Relaxed structures: Tl2SiSe3

The amount of I in Tl2SiSe3 was varied, by putting it in place of one Se atom (site 3 of 3) in cells of 36 and 12 atoms. In each cell the atoms and the lattice relaxed.

Tl2SiSe3 (P-1), relaxed in r2SCAN (our DFT code):
{"group": "P-1", "cell": {"a": 6.983, "b": 6.987, "c": 8.787, "alpha": 111.85, "beta": 90.22, "gamma": 113.11}, "sites": [["Se", "2i", 0.1222, 0.9864, 0.2302], ["Se", "2i", 0.2943, 0.7432, 0.5942], ["Se", "2i", 0.4717, 0.7389, 0.9949], ["Si", "2i", 0.4531, 0.0689, 0.1798], ["Tl", "2i", 0.0531, 0.378, 0.1691], ["Tl", "2i", 0.3215, 0.2368, 0.6035]]}

Tl2SiSe3 (P-1), relaxed in PBEsol (our DFT code):
{"group": "P-1", "cell": {"a": 6.78, "b": 6.8, "c": 8.653, "alpha": 111.72, "beta": 90.71, "gamma": 113.23}, "sites": [["Se", "2i", 0.1117, 0.983, 0.232], ["Se", "2i", 0.2812, 0.7367, 0.5888], ["Se", "2i", 0.4704, 0.7292, 0.9929], ["Si", "2i", 0.4536, 0.0686, 0.1816], ["Tl", "2i", 0.0572, 0.386, 0.1666], ["Tl", "2i", 0.3264, 0.2442, 0.6039]]}

Tl2SiSe3 (P-1), relaxed in SOGGA (VASP):
{"group": "P-1", "cell": {"a": 6.652, "b": 6.743, "c": 8.597, "alpha": 111.48, "beta": 91.36, "gamma": 112.79}, "sites": [["Se", "2i", 0.107, 0.9829, 0.2321], ["Se", "2i", 0.2745, 0.7377, 0.5864], ["Se", "2i", 0.4731, 0.728, 0.9927], ["Si", "2i", 0.4543, 0.0676, 0.1822], ["Tl", "2i", 0.0587, 0.3901, 0.165], ["Tl", "2i", 0.3284, 0.2516, 0.6037]]}

I substituting for Se (site 3 of 3) in Tl2SiSe3 (P-1), 5.56% I, spin-polarized, relaxed in r2SCAN (our DFT code) (doubtful: the cells may differ in a second way, such as a distortion that only some of them made, so their differences needn't come from the stated change):
36
Lattice="4.1648 2.8203 8.0607 7.0928 3.7016 -8.1501 -9.8016 6.5338 -0.0126" pbc="T T T"
Se -1.935 9.297 -6.395
Tl 2.584 7.202 -4.955
Se 4.325 4.043 -4.82
Se 7.112 6.402 -3.457
Tl -1.305 9.552 -3.368
Se 0.012 6.296 -3.322
Tl 1.737 3.07 -3.196
Se 3.281 7.58 -1.932
Si 8.475 6.843 -1.722
Se -3.622 7.379 -1.718
Tl 2.109 11.461 -1.665
Si 1.25 6.718 -1.518
Tl -2.044 4.602 -1.448
Tl 4.865 4.957 -1.408
Si -5.73 6.698 -1.434
Se -5.851 4.802 -0.073
Se 1.343 4.833 -0.135
Se 7.356 8.13 -0.095
Se -6.825 8.138 0.032
Se 0.167 8.084 0.01
I -1.672 10.944 0.284
Tl 3.369 8.583 1.258
Tl -0.701 1.907 1.366
Si 0.221 6.21 1.381
Si -6.92 6.26 1.403
Si 7.167 6.453 1.504
Tl -3.518 8.055 1.48
Se -1.82 5.376 1.788
Se 5.035 5.945 1.89
Tl 2.695 3.598 3.056
Se 1.432 6.659 3.204
Se -5.749 6.58 3.289
Tl 0.031 9.885 3.317
Se -2.71 9.213 4.725
Tl -1.156 5.719 4.808
Se 3.398 4.064 6.016

I substituting for Se (site 3 of 3) in Tl2SiSe3 (P-1), 5.56% I, spin-polarized, relaxed in PBEsol (our DFT code):
36
Lattice="3.998 2.7158 7.9151 6.8872 3.5014 -8.0214 -9.5502 6.3549 0.0384" pbc="T T T"
Se -1.906 8.884 -6.216
Tl 2.515 6.909 -4.844
Se 4.249 3.789 -4.662
Se 6.712 6.123 -3.379
Se -0.051 6.028 -3.286
Tl -1.157 9.12 -3.269
Tl 1.598 2.932 -3.138
Se 3.247 7.283 -1.887
Se -3.518 7.234 -1.79
Si 8.001 6.637 -1.63
Si 1.193 6.459 -1.473
Tl 2.039 10.763 -1.467
Tl 4.645 4.566 -1.388
Si -5.621 6.537 -1.424
Tl -2.091 4.451 -1.325
Se -5.638 4.645 -0.054
Se 1.274 4.58 -0.087
I -1.459 10.749 -0.058
Se 0.128 7.871 0.034
Se 6.974 7.987 -0.032
Se -6.679 7.988 0.062
Tl -0.67 1.854 1.328
Tl -3.388 7.968 1.345
Tl 3.347 8.163 1.263
Si 0.176 5.999 1.415
Si -6.697 6.101 1.428
Si 6.904 6.186 1.492
Se -1.899 5.226 1.809
Se 4.822 5.422 1.831
Tl 2.521 3.345 3.091
Se 1.399 6.464 3.231
Tl -0.215 9.597 3.174
Se -5.466 6.483 3.268
Se -2.855 8.886 4.65
Tl -1.198 5.687 4.781
Se 3.244 3.738 6.023

I substituting for Se (site 3 of 3) in Tl2SiSe3 (P-1), 5.56% I, spin-polarized, relaxed in SOGGA (VASP):
36
Lattice="3.8613 2.7249 7.8429 6.8044 3.4753 -8.0127 -9.3422 6.3101 0.1205" pbc="T T T"
Se -1.832 8.809 -6.141
Tl 2.509 6.809 -4.816
Se 4.262 3.727 -4.64
Se 6.548 6.109 -3.407
Se -0.086 6.02 -3.274
Tl -1.098 9.128 -3.221
Tl 1.581 2.969 -3.128
Se 3.238 7.224 -1.888
Si 7.843 6.632 -1.667
Se -3.397 7.224 -1.736
Si 1.174 6.432 -1.468
Tl 4.565 4.482 -1.393
Si -5.496 6.518 -1.366
Tl 2.034 10.661 -1.439
Tl -2.047 4.415 -1.277
Se 1.248 4.549 -0.088
Se 6.82 7.964 -0.061
Se 2.785 1.639 0.013
Se -5.483 4.616 -0.009
Se 0.124 7.844 0.048
I -1.396 10.707 -0.024
Tl 3.288 8.144 1.233
Tl -0.654 1.867 1.315
Si 0.17 5.965 1.423
Tl -3.327 7.988 1.373
Si -6.542 6.053 1.487
Si 6.768 6.152 1.45
Se -1.913 5.221 1.823
Se 4.691 5.379 1.795
Tl 2.455 3.282 3.071
Se 1.408 6.413 3.233
Tl -0.203 9.491 3.179
Se -5.298 6.428 3.319
Se -2.876 8.876 4.644
Tl -1.216 5.722 4.769
Se 3.176 3.727 5.98

I substituting for Se (site 3 of 3) in Tl2SiSe3 (P-1), 5.56% I, spin-polarized, relaxed in HSE06 (our DFT code) (doubtful: the cells may differ in a second way, such as a distortion that only some of them made, so their differences needn't come from the stated change):
36
Lattice="4.3482 2.8617 8.1684 7.2423 3.7577 -8.1755 -10.0726 6.5977 -0.0846" pbc="T T T"
Se -1.963 9.403 -6.478
Se 4.368 4.004 -4.877
Tl 2.56 7.331 -4.938
Se 7.45 6.454 -3.408
Tl -1.328 9.661 -3.45
Se 0.063 6.377 -3.296
Tl 1.769 3.107 -3.247
Se 3.252 7.821 -1.92
Se -3.772 7.371 -1.771
Si 8.822 6.871 -1.674
Tl -2.033 4.693 -1.513
Si -5.89 6.728 -1.471
Si 1.276 6.846 -1.491
Tl 4.974 5.304 -1.272
Se -6.044 4.836 -0.124
Se 1.47 4.957 -0.143
Se 7.693 8.15 -0.061
Se -6.954 8.178 0
Se 0.132 8.144 0.05
I -1.924 10.986 0.313
Si -7.093 6.3 1.346
Tl 3.309 8.763 1.298
Tl -0.753 1.832 1.386
Si 0.285 6.259 1.384
Tl -3.568 7.906 1.439
Si 7.377 6.521 1.55
Se -1.705 5.312 1.784
Se 5.213 6.223 1.954
Tl 2.79 3.758 3.109
Se -5.929 6.584 3.241
Se 1.474 6.739 3.212
Tl -0.08 10.209 3.371
Tl -1.037 5.665 4.8
Se -2.694 9.333 4.795
Se 3.535 4.158 6.076
Tl -5.036 7.968 6.466

I substituting for Se (site 3 of 3) in Tl2SiSe3 (P-1), 16.7% I, relaxed in r2SCAN (our DFT code):
12
Lattice="7.0968 -0.0446 -0.1093 -2.8495 6.5378 -0.0416 -0.1494 -3.7485 8.3" pbc="T T T"
Se 3.017 1.582 -0.017
Si 2.87 -0.178 1.502
Tl -0.782 1.801 1.477
Se -2.048 5.557 1.694
Tl 2.698 3.411 3.301
Se 4.043 0.236 3.356
Tl 1.469 -0.871 4.846
Se -0.014 2.646 4.831
Se 6.101 -2.684 6.423
Tl 4.797 1.051 6.633
Si 1.171 3.1 6.667
I 1.267 0.818 8.182

I substituting for Se (site 3 of 3) in Tl2SiSe3 (P-1), 16.7% I, relaxed in PBEsol (our DFT code):
12
Lattice="6.8795 -0.0523 -0.1461 -2.7699 6.3941 -0.0264 -0.1858 -3.6654 8.1413" pbc="T T T"
Se 2.898 1.596 -0.019
Tl -0.776 1.789 1.442
Si 2.786 -0.201 1.469
Se -2.056 5.38 1.693
Tl 2.576 3.325 3.215
Se 4.007 0.172 3.311
Tl 1.41 -0.813 4.746
Se -0.118 2.573 4.687
Se 5.944 -2.591 6.249
Tl 4.603 0.996 6.478
Si 1.086 3.045 6.518
I 1.183 0.786 8.023

I substituting for Se (site 3 of 3) in Tl2SiSe3 (P-1), 16.7% I, relaxed in SOGGA (VASP):
12
Lattice="6.7343 -0.0447 -0.1884 -2.7038 6.3651 0.0202 -0.2369 -3.6139 8.0733" pbc="T T T"
Se 2.819 1.606 -0.035
Si 2.727 -0.2 1.446
Tl -0.759 1.813 1.429
Se -2.048 5.357 1.727
Tl 2.525 3.273 3.195
Se 3.966 0.159 3.279
Tl 1.335 -0.723 4.705
Se -0.202 2.602 4.653
Se 5.809 -2.548 6.157
Tl 4.463 0.984 6.433
Si 1.011 3.081 6.474
I 1.114 0.834 7.967

I substituting for Se (site 3 of 3) in Tl2SiSe3 (P-1), 16.7% I, relaxed in HSE06 (our DFT code):
12
Lattice="7.2714 -0.007 -0.032 -2.8859 6.5519 -0.0766 -0.0819 -3.7704 8.3535" pbc="T T T"
Se 3.07 1.598 0.005
Si 2.948 -0.15 1.523
Tl -0.781 1.722 1.458
Se -1.992 5.559 1.669
Se 4.089 0.291 3.387
Tl 2.788 3.44 3.372
Tl 1.591 -0.92 4.875
Se 0.133 2.648 4.894
Se 6.252 -2.664 6.545
Tl 5.011 1.154 6.744
Si 1.291 3.11 6.744
I 1.421 0.861 8.254
